Relaxed structures: Ag

Hydrostatic pressure was applied to Ag. The atoms and the lattice relaxed at each pressure.

Ag (Im-3m), relaxed in AM05 (SIESTA):
{"group": "Im-3m", "cell": {"a": 3.239}, "sites": [["Ag", "2a", 0, 0, 0]]}

Ag (Im-3m), at 2.5 GPa, relaxed in r2SCAN (VASP):
{"group": "Im-3m", "cell": {"a": 3.242}, "sites": [["Ag", "2a", 0, 0, 0]]}

Ag (Im-3m), at 2.5 GPa, relaxed in PBEsol (Quantum ESPRESSO):
{"group": "Im-3m", "cell": {"a": 3.204}, "sites": [["Ag", "2a", 0, 0, 0]]}

Ag (Im-3m), at 2.5 GPa, relaxed in LDA (GPAW):
{"group": "Im-3m", "cell": {"a": 3.162}, "sites": [["Ag", "2a", 0, 0, 0]]}

Ag (Im-3m), at 2.5 GPa, relaxed in r2SCAN-L (VASP):
{"group": "Im-3m", "cell": {"a": 3.265}, "sites": [["Ag", "2a", 0, 0, 0]]}

Ag (Im-3m), at 2.5 GPa, relaxed in rSCAN (GPAW):
{"group": "Im-3m", "cell": {"a": 3.241}, "sites": [["Ag", "2a", 0, 0, 0]]}

Ag (Im-3m), at 2.5 GPa, relaxed in HSE06 (VASP):
{"group": "Im-3m", "cell": {"a": 3.268}, "sites": [["Ag", "2a", 0, 0, 0]]}

Ag (Im-3m), at 2.5 GPa, relaxed in AM05 (SIESTA):
{"group": "Im-3m", "cell": {"a": 3.214}, "sites": [["Ag", "2a", 0, 0, 0]]}

Ag (Im-3m), at 5 GPa, relaxed in r2SCAN (VASP):
{"group": "Im-3m", "cell": {"a": 3.22}, "sites": [["Ag", "2a", 0, 0, 0]]}

Ag (Im-3m), at 5 GPa, relaxed in PBEsol (Quantum ESPRESSO):
{"group": "Im-3m", "cell": {"a": 3.185}, "sites": [["Ag", "2a", 0, 0, 0]]}

Ag (Im-3m), at 5 GPa, relaxed in LDA (GPAW):
{"group": "Im-3m", "cell": {"a": 3.145}, "sites": [["Ag", "2a", 0, 0, 0]]}

Ag (Im-3m), at 5 GPa, relaxed in r2SCAN-L (VASP):
{"group": "Im-3m", "cell": {"a": 3.24}, "sites": [["Ag", "2a", 0, 0, 0]]}

Ag (Im-3m), at 5 GPa, relaxed in rSCAN (GPAW):
{"group": "Im-3m", "cell": {"a": 3.219}, "sites": [["Ag", "2a", 0, 0, 0]]}

Ag (Im-3m), at 5 GPa, relaxed in HSE06 (VASP):
{"group": "Im-3m", "cell": {"a": 3.243}, "sites": [["Ag", "2a", 0, 0, 0]]}

Ag (Im-3m), at 5 GPa, relaxed in AM05 (SIESTA):
{"group": "Im-3m", "cell": {"a": 3.195}, "sites": [["Ag", "2a", 0, 0, 0]]}

Ag (Im-3m), at 7.5 GPa, relaxed in r2SCAN (VASP):
{"group": "Im-3m", "cell": {"a": 3.2}, "sites": [["Ag", "2a", 0, 0, 0]]}

Ag (Im-3m), at 7.5 GPa, relaxed in PBEsol (Quantum ESPRESSO):
{"group": "Im-3m", "cell": {"a": 3.167}, "sites": [["Ag", "2a", 0, 0, 0]]}

Ag (Im-3m), at 7.5 GPa, relaxed in LDA (GPAW):
{"group": "Im-3m", "cell": {"a": 3.13}, "sites": [["Ag", "2a", 0, 0, 0]]}

Ag (Im-3m), at 7.5 GPa, relaxed in r2SCAN-L (VASP):
{"group": "Im-3m", "cell": {"a": 3.217}, "sites": [["Ag", "2a", 0, 0, 0]]}

Ag (Im-3m), at 7.5 GPa, relaxed in rSCAN (GPAW):
{"group": "Im-3m", "cell": {"a": 3.199}, "sites": [["Ag", "2a", 0, 0, 0]]}

Ag (Im-3m), at 7.5 GPa, relaxed in HSE06 (VASP):
{"group": "Im-3m", "cell": {"a": 3.22}, "sites": [["Ag", "2a", 0, 0, 0]]}

Ag (Im-3m), at 7.5 GPa, relaxed in AM05 (SIESTA):
{"group": "Im-3m", "cell": {"a": 3.175}, "sites": [["Ag", "2a", 0, 0, 0]]}

Ag (Im-3m), at 10 GPa, relaxed in r2SCAN (VASP):
{"group": "Im-3m", "cell": {"a": 3.182}, "sites": [["Ag", "2a", 0, 0, 0]]}

Ag (Im-3m), at 10 GPa, relaxed in PBEsol (Quantum ESPRESSO):
{"group": "Im-3m", "cell": {"a": 3.151}, "sites": [["Ag", "2a", 0, 0, 0]]}

Ag (Im-3m), at 10 GPa, relaxed in LDA (GPAW):
{"group": "Im-3m", "cell": {"a": 3.116}, "sites": [["Ag", "2a", 0, 0, 0]]}

Ag (Im-3m), at 10 GPa, relaxed in r2SCAN-L (VASP):
{"group": "Im-3m", "cell": {"a": 3.198}, "sites": [["Ag", "2a", 0, 0, 0]]}

Ag (Im-3m), at 10 GPa, relaxed in rSCAN (GPAW):
{"group": "Im-3m", "cell": {"a": 3.181}, "sites": [["Ag", "2a", 0, 0, 0]]}

Ag (Im-3m), at 10 GPa, relaxed in HSE06 (VASP):
{"group": "Im-3m", "cell": {"a": 3.199}, "sites": [["Ag", "2a", 0, 0, 0]]}

Ag (Im-3m), at 10 GPa, relaxed in AM05 (SIESTA):
{"group": "Im-3m", "cell": {"a": 3.159}, "sites": [["Ag", "2a", 0, 0, 0]]}
